Ni2OS (P3m1)

This crystal was derived from Co2OS (P3m1; itself made from ZnO by substitution) by replacing Co by Ni.

The geometry is from PBEsol (VASP, 520 eV cutoff) under symmetry constraints. Values from the machine-learned potential MACE-MPA-0 follow a separate relaxation.

Computing times, on virtual CPUs of a shared server
Method | k-points | One run
PBEsol (VASP) | 14×14×7 | 75 s on 1 CPU
MACE-MPA-0 | n/a | under 1 s on 1 CPU
One run is the wall time to compute the 4-atom cell from scratch, at fixed geometry with those k-points, plus any analysis of its bands, orbitals and charges, which differs between methods.

The density of states is a broadened average over interpolated bands, and can be 20% or more from the value at the Fermi level itself. The properties listed below are for a state with no moment on Ni. The formation energy's elemental references include the S8 molecule. The Fermi velocity is from interpolated bands, which at times puts it 10 to 20% too low.

Trigonal, P3m1 (No. 156), with a = 3.271 Å, c = 5.387 Å
O 1a (0, 0, 0.397)
S 1b (1/3, 2/3, 0.858)
Ni 1b (1/3, 2/3, 0.461), 1a (0, 0, 0.045)

Formation energy (eV/atom): PBEsol gives −0.463
Volume per atom (Å³): PBEsol gives 12.48, MACE-MPA-0 gives 15.57
Bulk modulus (GPa): MACE-MPA-0 gives 62
Density of states at E_F (states/eV per atom): PBEsol gives 1.03
Mean Fermi velocity (10⁵ m/s): PBEsol gives 2.9

It has no band gap in PBEsol, and the states at the Fermi level are mainly Ni d.

At 0 K, MACE-MPA-0 finds no imaginary vibration in a supercell of 32 atoms.